Relaxed structures: GeSiO4

In GeSiO4, one Ge atom in 4 was replaced by B, Al or Sb. All runs used one cell of 24 atoms, in which the atoms and the lattice relaxed.

B substituting for Ge in GeSiO4 (P-421m), 1 in 4, relaxed in LDA (VASP):
24
Lattice="-4.3013 4.2653 0.0161 -4.316 -4.2798 0.0029 4.2964 0.0158 5.4504" pbc="T T T"
O -3.072 -3.333 0.742
B -3.474 -2.011 0.701
O -1.349 -0.815 0.749
Ge -4.325 2.112 0.705
O -5.79 -0.806 0.773
O -2.986 0.828 0.752
O -3.471 -1.341 1.95
Si -6.517 -0.029 2.067
Si -2.119 0.071 2.069
O -5.213 1.273 2.111
O -0.928 1.253 2.157
O -3.517 2.975 2.164
O 1.232 0.83 3.329
Si -0.08 2.107 3.31
O -1.338 3.404 3.333
O -1.338 -0.878 3.362
O -3.073 0.809 3.365
Si -0.068 -2.177 3.455
O -0.874 -2.954 4.681
O -3.566 -1.334 4.665
O -0.873 1.318 4.72
Ge -2.192 -0.044 4.777
Ge 2.182 0.085 4.752
O 0.83 -1.364 4.874

Al substituting for Ge in GeSiO4 (P-421m), 1 in 4, relaxed in LDA (VASP):
24
Lattice="-4.2751 4.2751 0 -4.2511 -4.2511 0 4.2631 -0.012 5.5428" pbc="T T T"
Al -4.257 -2.12 0.708
Ge -4.269 2.144 0.711
O -2.941 -3.435 0.764
O -5.573 -0.804 0.764
O -1.317 -0.809 0.761
O -2.946 0.821 0.761
O -3.402 -1.265 2.146
Si -6.395 0.018 2.07
Si -2.132 0.006 2.109
O -5.113 1.3 2.147
O -0.861 1.277 2.146
O -3.426 2.987 2.147
O -1.279 -0.847 3.412
O 1.278 0.847 3.382
O -2.984 0.859 3.412
Si -0.006 2.132 3.409
O -1.291 3.416 3.382
Si 0.006 -2.132 3.476
O -0.809 -2.946 4.782
O -3.451 -1.314 4.78
O 0.821 -1.317 4.782
Ge 2.132 -0.006 4.823
O -0.812 1.326 4.78
Ge -2.132 0.006 4.863

Sb substituting for Ge in GeSiO4 (P-421m), 1 in 4, relaxed in LDA (VASP):
24
Lattice="-4.3738 4.3738 0 -4.3028 -4.3028 0 4.3383 -0.0355 5.6873" pbc="T T T"
Sb -4.321 -2.134 0.732
Ge -4.356 2.205 0.734
O -1.357 -0.795 0.777
O -5.737 -0.717 0.781
O -7.277 0.823 0.781
O -2.982 0.83 0.777
Si -2.169 0.018 2.197
Si -6.507 0.053 2.183
O -5.203 1.358 2.173
O -3.509 3.051 2.173
O -3.432 -1.245 2.351
O -0.906 1.281 2.351
Si 0.018 -2.169 3.467
O -1.298 -0.853 3.503
O -3.04 0.888 3.503
O 1.301 0.85 3.475
O -1.337 3.488 3.475
Si -0.018 2.169 3.59
O -0.829 -3.016 4.752
O 0.865 -1.322 4.752
O -3.51 -1.323 4.935
Ge -2.169 0.018 4.928
Ge 2.169 -0.018 4.924
O -0.829 1.358 4.935
